Relaxed structures: Mg2SiO4

In Mg2SiO4, one Mg atom in 16 (site 2 of 3) was replaced by Ni, Mo or Sn. All runs used one cell of 56 atoms, in which the atoms and the lattice relaxed.

Ni substituting for Mg (site 2 of 3) in Mg2SiO4 (Imma), 1 in 16, spin-polarized, relaxed in HSE06:
56
Lattice="2.8507 -5.7114 4.1265 2.8507 5.7114 4.1265 -5.7014 0 8.2529" pbc="T T T"
Mg 1.42 -1.453 2.065
O -0.002 0.112 2.106
Si 0 1.369 3.158
Mg 2.85 -5.693 4.135
Mg -2.85 0.001 4.127
Mg 2.85 -0.018 4.135
O -1.36 1.401 4.064
O 1.361 1.397 4.063
O -1.363 -1.402 4.188
O 1.352 -1.404 4.178
Ni 2.851 -2.856 4.345
Si -0.004 -1.372 5.091
O -0.003 -2.856 5.916
O 2.85 2.856 5.916
O 0 -0.116 6.144
O -2.849 -0.114 6.237
O 2.849 -0.112 6.233
Mg -1.424 1.457 6.189
Mg 1.424 1.457 6.187
Mg 4.271 1.453 6.191
Mg 1.424 4.255 6.187
O 2.852 -2.856 6.464
O 0 2.856 6.463
Si -2.851 -1.368 7.294
Si 2.851 -1.369 7.285
Mg 0.002 -2.856 8.014
O -4.212 -1.398 8.195
O -1.49 -1.402 8.196
O 1.491 -1.401 8.19
O 4.211 -1.397 8.19
Mg 0.001 -0.001 8.253
O -4.203 1.403 8.307
O -1.487 1.401 8.317
O 1.487 1.402 8.315
O 4.203 1.404 8.304
Mg 0 2.856 8.494
Si -2.847 1.371 9.221
Si 2.847 1.372 9.218
O 0.001 -2.856 10.043
O -2.848 2.856 10.044
Mg -1.421 -4.258 10.32
Mg -1.421 -1.453 10.32
Mg 1.427 -1.457 10.316
O -2.851 0.113 10.272
O 2.851 0.116 10.27
O 0.002 0.114 10.364
O -2.851 -2.856 10.586
O -0.001 2.856 10.596
Si 0 1.368 11.42
Mg -2.853 2.856 12.141
O -1.361 1.398 12.322
O 1.361 1.402 12.322
O -1.352 -1.403 12.433
O 1.364 -1.401 12.443
Si 0.004 -1.371 13.347
O 0 -0.113 14.398

Ni substituting for Mg (site 2 of 3) in Mg2SiO4 (Imma), 1 in 16, spin-polarized, relaxed in PBEsol:
56
Lattice="2.8583 -5.7204 4.1304 2.8583 5.7204 4.1304 -5.7163 0 8.2606" pbc="T T T"
Mg 1.421 -1.455 2.069
O -0.003 0.103 2.102
Si 0.001 1.37 3.156
Mg 2.856 -5.69 4.143
Mg -2.856 0.001 4.13
Mg 2.856 -0.03 4.143
O -1.366 1.404 4.069
O 1.368 1.396 4.068
O -1.371 -1.405 4.188
O 1.361 -1.416 4.176
Ni 2.858 -2.86 4.343
Si -0.004 -1.374 5.097
O -0.006 -2.86 5.933
O 2.857 2.86 5.921
O -2.855 -0.108 6.238
O 0.001 -0.11 6.155
O 2.855 -0.103 6.232
Mg -1.427 1.46 6.194
Mg 1.428 1.459 6.191
Mg 4.28 1.455 6.199
Mg 1.428 4.261 6.191
O 2.86 -2.86 6.452
O 0 2.86 6.469
Si -2.859 -1.366 7.302
Si 2.859 -1.37 7.286
Mg 0.003 -2.86 8.019
O -4.227 -1.397 8.209
O -1.49 -1.405 8.21
O 1.492 -1.404 8.199
O 4.226 -1.396 8.199
Mg 0.002 -0.001 8.261
O -4.218 1.415 8.309
O -1.488 1.404 8.322
O 1.488 1.405 8.319
O 4.219 1.416 8.307
Mg 0 2.86 8.507
Si -2.854 1.372 9.232
Si 2.855 1.374 9.227
O 0.001 -2.86 10.054
O -2.852 2.86 10.066
Mg -1.422 -4.265 10.333
Mg -1.422 -1.455 10.333
Mg 1.432 -1.46 10.324
O -2.859 0.107 10.288
O 2.859 0.11 10.285
O 0.003 0.108 10.368
O -2.858 -2.86 10.597
O -0.002 2.86 10.6
Si 0 1.366 11.433
Mg -2.861 2.86 12.15
O -1.369 1.397 12.339
O 1.368 1.405 12.34
O -1.36 -1.415 12.44
O 1.371 -1.404 12.452
Si 0.004 -1.372 13.362
O -0.001 -0.107 14.418

Ni substituting for Mg (site 2 of 3) in Mg2SiO4 (Imma), 1 in 16, spin-polarized, relaxed in r2SCAN:
56
Lattice="2.8519 -5.713 4.1214 2.8519 5.713 4.1214 -5.7037 0 8.2427" pbc="T T T"
Mg 1.42 -1.453 2.063
O -0.002 0.11 2.101
Si 0 1.37 3.152
Mg 2.851 -5.692 4.13
Mg -2.851 0.001 4.122
Mg 2.851 -0.021 4.13
O -1.361 1.401 4.059
O 1.362 1.397 4.058
O -1.365 -1.403 4.183
O 1.353 -1.406 4.171
Ni 2.852 -2.857 4.337
Si -0.004 -1.373 5.087
O -0.002 -2.857 5.916
O 2.851 2.857 5.913
O 0 -0.113 6.139
O -2.849 -0.112 6.227
O 2.85 -0.11 6.222
Mg -1.424 1.457 6.182
Mg 1.425 1.457 6.179
Mg 4.272 1.453 6.184
Mg 1.425 4.256 6.179
O 2.853 -2.857 6.45
O 0 2.857 6.45
Si -2.852 -1.368 7.283
Si 2.852 -1.37 7.273
Mg 0.003 -2.857 8.006
O -4.215 -1.398 8.186
O -1.489 -1.403 8.186
O 1.491 -1.401 8.18
O 4.214 -1.397 8.18
Mg 0.001 -0.001 8.243
O -4.205 1.405 8.295
O -1.486 1.402 8.307
O 1.487 1.403 8.304
O 4.205 1.406 8.292
Mg 0 2.857 8.483
Si -2.848 1.371 9.212
Si 2.848 1.373 9.208
O 0.001 -2.857 10.036
O -2.85 2.857 10.039
Mg -1.42 -4.26 10.308
Mg -1.42 -1.453 10.308
Mg 1.428 -1.457 10.303
O -2.852 0.11 10.262
O 0.002 0.112 10.349
O 2.852 0.113 10.26
O -2.852 -2.857 10.567
O -0.001 2.857 10.577
Si 0 1.368 11.405
Mg -2.855 2.857 12.128
O -1.363 1.398 12.307
O 1.362 1.403 12.308
O -1.353 -1.405 12.416
O 1.366 -1.402 12.428
Si 0.004 -1.371 13.333
O 0 -0.11 14.383

Ni substituting for Mg (site 2 of 3) in Mg2SiO4 (Imma), 1 in 16, spin-polarized, relaxed in r2SCAN+rVV10:
56
Lattice="2.8465 -5.7026 4.1092 2.8465 5.7026 4.1092 -5.6929 0 8.2183" pbc="T T T"
Mg 1.417 -1.451 2.056
O -0.002 0.107 2.092
Si 0.001 1.367 3.141
O -1.36 1.399 4.048
O 1.362 1.395 4.047
Mg 2.845 -5.681 4.117
Mg -2.845 0.001 4.11
Mg 2.845 -0.021 4.117
O -1.364 -1.401 4.17
O 1.352 -1.404 4.157
Ni 2.846 -2.851 4.324
Si -0.004 -1.37 5.073
O -0.002 -2.851 5.903
O 2.846 2.851 5.901
O 0 -0.11 6.123
O -2.844 -0.108 6.207
O 2.844 -0.107 6.201
Mg -1.422 1.454 6.163
Mg 1.422 1.454 6.161
Mg 4.264 1.451 6.166
Mg 1.422 4.248 6.161
O 2.848 -2.851 6.425
O 0 2.851 6.427
Si -2.847 -1.365 7.26
Si 2.847 -1.367 7.251
Mg 0.003 -2.851 7.984
O -4.209 -1.396 8.162
O -1.485 -1.401 8.163
O 1.486 -1.399 8.157
O 4.208 -1.395 8.156
Mg 0.001 -0.001 8.219
O -4.198 1.403 8.269
O -1.482 1.4 8.281
O 1.482 1.401 8.279
O 4.198 1.404 8.267
Mg 0 2.851 8.456
Si -2.842 1.368 9.186
Si 2.843 1.37 9.182
O 0.001 -2.851 10.011
O -2.845 2.851 10.014
O -2.847 0.107 10.234
O 2.847 0.11 10.232
Mg -1.418 -4.252 10.278
Mg -1.418 -1.451 10.278
Mg 1.425 -1.454 10.273
O 0.002 0.108 10.316
O -2.846 -2.851 10.531
O -0.001 2.851 10.541
Si 0 1.365 11.37
Mg -2.849 2.851 12.094
O -1.362 1.396 12.271
O 1.361 1.401 12.272
O -1.352 -1.403 12.378
O 1.365 -1.4 12.391
Si 0.004 -1.368 13.295
O 0 -0.107 14.343

Mo substituting for Mg (site 2 of 3) in Mg2SiO4 (Imma), 1 in 16, spin-polarized, relaxed in HSE06:
56
Lattice="2.8809 -5.7047 4.1391 2.8809 5.7047 4.1391 -5.7601 0 8.2771" pbc="T T T"
Mg 1.42 -1.431 2.044
O -0.011 0.129 2.106
Si 0.005 1.352 3.199
O 1.254 -1.382 4.149
O -1.369 1.388 4.087
O 1.378 1.378 4.084
Mg 2.878 -5.639 4.152
O -1.418 -1.401 4.205
Mg 2.878 -0.066 4.152
Mo 2.879 -2.852 4.352
Si -0.06 -1.369 5.106
O -0.031 -2.852 5.936
O 2.877 2.852 5.923
O -0.017 -0.121 6.167
O 2.87 -0.129 6.245
Mg 4.301 1.431 6.184
Mg -1.437 1.454 6.217
Mg 1.434 1.452 6.202
Mg 1.434 4.252 6.202
O -2.869 -0.116 6.26
O -0.001 2.852 6.474
O 2.886 -2.852 6.552
Si -2.883 -1.363 7.326
Si 2.885 -1.352 7.338
Mg 0.004 -2.852 8.037
O -4.255 -1.388 8.219
O -1.512 -1.396 8.223
O 1.512 -1.388 8.226
O 4.259 -1.378 8.223
Mg 0.002 -5.7 8.277
Mg 0.002 -0.004 8.277
O -4.137 1.383 8.303
O 1.463 1.401 8.344
O 4.135 1.382 8.288
O -1.46 1.4 8.357
O -1.46 4.304 8.357
Mg 0.003 2.852 8.52
Si 2.821 1.369 9.245
Si -2.82 1.367 9.255
O 0.004 -2.852 10.063
O -2.847 2.852 10.083
Mg -1.415 -4.271 10.338
Mg -1.415 -1.434 10.338
O -2.861 0.11 10.308
O 2.864 0.121 10.306
Mg 1.444 -1.454 10.356
O 0.012 0.116 10.399
O -2.879 -2.852 10.564
O -0.001 2.852 10.644
Si -0.002 1.363 11.465
Mg -2.882 2.852 12.178
O -1.256 -1.383 12.442
O -1.374 1.388 12.358
O 1.369 1.396 12.362
Si 0.061 -1.367 13.394
O 0.02 -0.11 14.448

Mo substituting for Mg (site 2 of 3) in Mg2SiO4 (Imma), 1 in 16, spin-polarized, relaxed in PBEsol:
56
Lattice="2.8906 -5.7134 4.1426 2.8906 5.7134 4.1426 -5.7795 0 8.284" pbc="T T T"
Mg 1.424 -1.432 2.048
O -0.011 0.115 2.103
Si 0.005 1.351 3.195
O -1.377 1.394 4.088
O 1.386 1.377 4.086
Mg 2.887 -5.636 4.158
O -1.429 -1.403 4.206
O 1.259 -1.407 4.152
Mg 2.887 -0.077 4.158
Mo 2.889 -2.857 4.342
Si -0.065 -1.373 5.114
O 2.888 2.857 5.927
O -0.041 -2.857 5.96
O -0.016 -0.115 6.176
O 2.879 -0.115 6.246
Mg 4.314 1.432 6.19
Mg -1.441 1.458 6.221
Mg 1.44 1.455 6.206
Mg 1.44 4.258 6.206
O -2.878 -0.108 6.26
O 2.899 -2.857 6.535
O 0 2.857 6.477
Si -2.893 -1.361 7.333
Si 2.895 -1.351 7.338
Mg 0.003 -2.857 8.042
O -4.273 -1.384 8.23
O -1.514 -1.399 8.235
O 1.514 -1.394 8.23
O 4.277 -1.377 8.229
Mg 0.003 -5.707 8.283
Mg 0.003 -0.007 8.283
O -4.151 1.407 8.309
O 1.461 1.403 8.349
O 4.15 1.407 8.295
O -1.458 1.402 8.36
O -1.458 4.311 8.36
Mg 0.003 2.857 8.532
Si -2.824 1.372 9.266
Si 2.826 1.373 9.257
O 0.004 -2.857 10.072
O -2.847 2.857 10.11
Mg -1.42 -4.278 10.349
Mg -1.42 -1.435 10.349
O -2.872 0.104 10.321
O 2.875 0.115 10.318
Mg 1.45 -1.458 10.364
O 0.013 0.108 10.403
O -2.89 -2.857 10.571
O -0.002 2.857 10.647
Si -0.002 1.361 11.476
Mg -2.892 2.857 12.187
O -1.383 1.384 12.372
O 1.377 1.399 12.378
O -1.26 -1.407 12.452
Si 0.067 -1.372 13.409
O 0.018 -0.104 14.464

Mo substituting for Mg (site 2 of 3) in Mg2SiO4 (Imma), 1 in 16, spin-polarized, relaxed in r2SCAN:
56
Lattice="2.8844 -5.7058 4.1357 2.8844 5.7058 4.1357 -5.7669 0 8.2701" pbc="T T T"
Mg 1.42 -1.43 2.041
O -0.011 0.127 2.102
Si 0.004 1.352 3.197
Mg 2.881 -5.636 4.148
O 1.247 -1.386 4.142
Mg 2.881 -0.07 4.148
O -1.372 1.388 4.085
O 1.381 1.377 4.082
O -1.423 -1.401 4.202
Mo 2.882 -2.853 4.344
Si -0.064 -1.37 5.104
O -0.033 -2.853 5.939
O 2.88 2.853 5.921
O -0.018 -0.119 6.164
O 2.873 -0.127 6.238
Mg 4.305 1.43 6.177
Mg -1.439 1.454 6.212
Mg 1.436 1.452 6.197
Mg 1.436 4.254 6.197
O -2.871 -0.113 6.252
O 2.89 -2.853 6.547
O -0.001 2.853 6.463
Si -2.886 -1.363 7.318
Si 2.889 -1.352 7.333
Mg 0.005 -2.853 8.031
O -4.26 -1.387 8.212
O -1.513 -1.397 8.216
O 1.513 -1.388 8.221
O 4.265 -1.377 8.218
Mg 0.003 -5.701 8.27
Mg 0.003 -0.005 8.27
O -4.134 1.387 8.293
O 1.461 1.401 8.338
O 4.132 1.386 8.278
O -1.458 1.401 8.35
O -1.458 4.305 8.35
Mg 0.003 2.853 8.512
Si -2.818 1.368 9.25
Si 2.82 1.37 9.24
O 0.005 -2.853 10.059
O -2.849 2.853 10.082
Mg -1.415 -4.272 10.329
Mg 1.446 -1.454 10.348
Mg -1.415 -1.433 10.329
O -2.864 0.107 10.302
O 2.867 0.119 10.3
O 0.013 0.113 10.388
O -2.883 -2.853 10.545
O -0.001 2.853 10.629
Si -0.001 1.363 11.454
Mg -2.886 2.853 12.169
O -1.376 1.387 12.347
O -1.249 -1.387 12.428
O 1.372 1.397 12.352
Si 0.066 -1.368 13.385
O 0.02 -0.107 14.437

Mo substituting for Mg (site 2 of 3) in Mg2SiO4 (Imma), 1 in 16, spin-polarized, relaxed in r2SCAN+rVV10:
56
Lattice="2.8787 -5.6954 4.1242 2.8787 5.6954 4.1242 -5.7552 0 8.2469" pbc="T T T"
Mg 1.418 -1.428 2.035
O -0.011 0.124 2.094
Si 0.005 1.348 3.188
Mg 2.875 -5.626 4.136
O 1.247 -1.38 4.128
Mg 2.875 -0.069 4.136
O -1.37 1.386 4.076
O 1.381 1.375 4.072
O -1.422 -1.399 4.19
Mo 2.876 -2.848 4.33
Si -0.063 -1.366 5.091
O -0.03 -2.848 5.927
O 2.875 2.848 5.91
O -2.865 -0.11 6.232
O -0.017 -0.116 6.15
O 2.867 -0.124 6.218
Mg 1.434 1.449 6.181
Mg 4.296 1.428 6.159
Mg -1.436 1.452 6.196
Mg 1.434 4.246 6.181
O 0 2.848 6.441
O 2.885 -2.848 6.525
Si -2.88 -1.36 7.296
Si 2.884 -1.348 7.312
Mg 0.006 -2.848 8.011
Mg 0.003 -5.69 8.248
O -4.254 -1.386 8.188
O -1.508 -1.396 8.193
O 1.509 -1.386 8.2
O 4.26 -1.375 8.196
Mg 0.003 -0.006 8.248
O -4.127 1.381 8.268
O -1.453 1.399 8.326
O 1.457 1.399 8.314
O 4.125 1.38 8.253
O -1.453 4.296 8.326
Mg 0.003 2.848 8.487
Si -2.813 1.365 9.225
Si 2.815 1.366 9.215
O 0.004 -2.848 10.035
O -2.845 2.848 10.058
Mg -1.413 -4.264 10.299
Mg 1.443 -1.452 10.32
Mg -1.413 -1.431 10.299
O -2.859 0.103 10.275
O 2.862 0.116 10.274
O 0.013 0.11 10.356
O -2.877 -2.848 10.509
O -0.001 2.848 10.593
Si -0.002 1.36 11.42
Mg -2.881 2.848 12.137
O -1.376 1.386 12.312
O 1.371 1.396 12.318
O -1.248 -1.381 12.392
Si 0.065 -1.365 13.349
O 0.02 -0.103 14.399

Sn substituting for Mg (site 2 of 3) in Mg2SiO4 (Imma), 1 in 16, relaxed in HSE06:
56
Lattice="2.8772 -5.7552 4.1848 2.8772 5.7552 4.1848 -5.7548 0 8.3699" pbc="T T T"
O -0.006 0.203 2.144
Si 0.008 1.344 3.339
O 1.215 -1.273 4.117
O -1.384 1.335 4.21
O 1.408 1.373 4.201
O -1.42 -1.428 4.253
Sn 2.859 -2.878 4.518
Si -0.053 -1.36 5.142
O 0.044 -2.878 5.934
O 2.883 2.878 5.996
O -0.013 -0.145 6.243
O 2.871 -0.203 6.329
O -2.868 -0.147 6.312
Mg -1.442 1.462 6.295
Mg 1.442 1.461 6.297
Mg 1.442 4.295 6.297
O -0.001 2.878 6.553
O 2.865 -2.878 6.946
Si -2.882 -1.385 7.389
Si 2.886 -1.344 7.524
Mg 0.035 -2.878 8.124
O -4.255 -1.438 8.292
O -1.514 -1.41 8.301
O -4.104 1.259 8.301
O 4.093 1.273 8.302
O 4.285 -1.373 8.386
O 1.494 -1.335 8.394
Mg -0.004 0.009 8.375
O -1.457 1.42 8.436
O 1.458 1.428 8.438
O -1.457 4.336 8.436
Mg -0.004 5.746 8.375
Mg 0.003 2.878 8.61
Si -2.831 1.358 9.31
Si 2.824 1.36 9.327
O -2.926 2.878 10.1
O -0.003 -2.878 10.166
Mg -1.415 -4.312 10.412
Mg -4.337 -1.438 10.411
Mg -1.415 -1.443 10.412
O -2.864 0.127 10.399
O 2.864 0.145 10.428
Mg 1.436 -1.462 10.48
O 0.009 0.147 10.497
O -2.878 -2.878 10.69
O 0.004 2.878 10.754
Si -0.004 1.385 11.574
Mg -2.906 2.878 12.317
O -1.227 -1.259 12.485
Mg -2.869 0.019 12.526
O -1.378 1.438 12.476
O 1.363 1.41 12.485
Mg -2.869 5.736 12.526
Si 0.046 -1.358 13.495
O 0.013 -0.127 14.584
Mg -1.459 1.438 14.596

Sn substituting for Mg (site 2 of 3) in Mg2SiO4 (Imma), 1 in 16, relaxed in PBEsol:
56
Lattice="2.8852 -5.764 4.1886 2.8852 5.764 4.1886 -5.7711 0 8.3777" pbc="T T T"
O -0.007 0.197 2.134
Si 0.009 1.341 3.338
O 1.22 -1.27 4.119
O -1.39 1.342 4.212
O 1.415 1.38 4.205
O -1.427 -1.431 4.255
Sn 2.869 -2.882 4.533
Si -0.055 -1.357 5.15
O 0.045 -2.882 5.952
O 2.891 2.882 6.001
O 2.878 -0.197 6.323
O -2.876 -0.138 6.311
O -0.013 -0.136 6.258
Mg -1.447 1.466 6.302
Mg 1.447 1.464 6.304
Mg 1.447 4.3 6.304
O -0.001 2.882 6.561
O 2.874 -2.882 6.926
Si -2.891 -1.382 7.396
Si 2.895 -1.341 7.527
Mg 0.034 -2.882 8.123
O -4.272 -1.44 8.302
O -1.514 -1.412 8.309
O -4.119 1.263 8.31
O 4.105 1.27 8.308
O 4.3 -1.38 8.393
O 1.495 -1.342 8.401
Mg -0.005 0.008 8.383
O -1.458 1.424 8.444
O 1.458 1.431 8.443
O -1.458 4.34 8.444
Mg -0.005 5.756 8.383
Mg 0.002 2.882 8.625
Si -2.838 1.357 9.326
Si 2.83 1.357 9.339
O -2.934 2.882 10.127
O -0.002 -2.882 10.175
Mg -1.422 -4.314 10.422
Mg -4.346 -1.444 10.42
Mg -1.422 -1.45 10.422
O -2.872 0.119 10.419
O 2.873 0.136 10.447
Mg 1.439 -1.466 10.491
O 0.009 0.138 10.5
O -2.886 -2.882 10.681
O 0.001 2.882 10.754
Si -0.006 1.382 11.584
Mg -2.913 2.882 12.319
O -1.234 -1.263 12.499
Mg -2.878 0.013 12.543
O -1.387 1.44 12.49
O 1.371 1.412 12.498
Mg -2.878 5.751 12.543
Si 0.048 -1.357 13.514
O 0.013 -0.119 14.608
Mg -1.461 1.444 14.608

Sn substituting for Mg (site 2 of 3) in Mg2SiO4 (Imma), 1 in 16, relaxed in r2SCAN:
56
Lattice="2.8787 -5.7572 4.1798 2.8787 5.7572 4.1798 -5.758 0 8.36" pbc="T T T"
O -0.007 0.2 2.137
Si 0.008 1.344 3.333
O 1.215 -1.274 4.111
O -1.421 -1.429 4.249
O -1.385 1.337 4.204
O 1.409 1.373 4.195
Sn 2.861 -2.879 4.512
Si -0.054 -1.36 5.139
O 0.044 -2.879 5.936
O 2.885 2.879 5.992
O -0.013 -0.141 6.239
O 2.872 -0.2 6.317
O -2.869 -0.144 6.302
Mg -1.443 1.463 6.288
Mg 1.443 1.461 6.29
Mg 1.443 4.296 6.29
O -0.001 2.879 6.541
O 2.867 -2.879 6.932
Si -2.883 -1.385 7.378
Si 2.887 -1.344 7.513
Mg 0.036 -2.879 8.113
O -4.259 -1.439 8.281
O -1.514 -1.411 8.29
O -4.106 1.261 8.291
O 4.094 1.274 8.291
O 4.288 -1.373 8.375
O 1.493 -1.337 8.383
Mg -0.004 0.009 8.365
O -1.458 1.421 8.428
O 1.457 1.429 8.428
O -1.458 4.336 8.428
Mg -0.004 5.748 8.365
Mg 0.002 2.879 8.6
Si -2.832 1.359 9.303
Si 2.825 1.36 9.319
O -2.927 2.879 10.099
O -0.003 -2.879 10.159
Mg -1.417 -4.313 10.399
Mg -4.339 -1.439 10.397
Mg -1.417 -1.444 10.399
O -2.866 0.124 10.39
O 2.866 0.141 10.419
Mg 1.436 -1.463 10.468
O 0.009 0.144 10.482
O -2.88 -2.879 10.666
O 0.003 2.879 10.733
Si -0.005 1.385 11.558
Mg -2.908 2.879 12.3
O -1.227 -1.261 12.471
Mg -2.871 0.015 12.515
O -1.38 1.439 12.46
O 1.365 1.411 12.469
Mg -2.871 5.742 12.515
Si 0.046 -1.359 13.483
O 0.013 -0.124 14.57
Mg -1.46 1.439 14.577

Sn substituting for Mg (site 2 of 3) in Mg2SiO4 (Imma), 1 in 16, relaxed in r2SCAN+rVV10:
56
Lattice="2.873 -5.7458 4.1674 2.873 5.7458 4.1674 -5.7467 0 8.3353" pbc="T T T"
O -0.007 0.198 2.126
Si 0.008 1.34 3.323
O 1.213 -1.27 4.097
O -1.42 -1.427 4.236
O -1.385 1.334 4.192
O 1.408 1.371 4.184
Sn 2.856 -2.873 4.499
Si -0.053 -1.356 5.126
O 0.046 -2.873 5.925
O 2.879 2.873 5.979
O -0.012 -0.137 6.225
O 2.866 -0.198 6.293
O -2.863 -0.14 6.28
Mg -1.441 1.46 6.271
Mg 1.441 1.458 6.272
Mg 1.441 4.288 6.272
O -0.001 2.873 6.518
O 2.86 -2.873 6.91
Si -2.878 -1.381 7.354
Si 2.881 -1.34 7.49
Mg 0.037 -2.873 8.089
O -4.252 -1.437 8.256
O -1.509 -1.409 8.265
Mg -0.005 0.009 8.34
O -4.098 1.257 8.264
O 4.086 1.27 8.265
Mg -0.005 5.737 8.34
O 4.281 -1.371 8.351
O 1.489 -1.334 8.36
O -1.454 1.419 8.403
O 1.453 1.427 8.403
O -1.454 4.326 8.403
Mg 0.002 2.873 8.573
Si -2.827 1.355 9.278
Si 2.82 1.356 9.294
O -0.003 -2.873 10.133
O -2.924 2.873 10.076
Mg -1.414 -4.303 10.367
Mg 1.432 -1.46 10.438
Mg -4.33 -1.436 10.365
Mg -1.414 -1.442 10.367
O -2.861 0.12 10.363
O 0.01 0.14 10.447
O 2.861 0.137 10.392
O -2.874 -2.873 10.629
O 0.004 2.873 10.695
Si -0.005 1.381 11.521
Mg -2.903 2.873 12.263
O -1.225 -1.257 12.432
O -1.379 1.437 12.423
O 1.364 1.409 12.432
Mg -2.865 0.014 12.479
Mg -2.865 5.732 12.479
Si 0.046 -1.355 13.446
O 0.012 -0.12 14.53
Mg -1.457 1.436 14.533
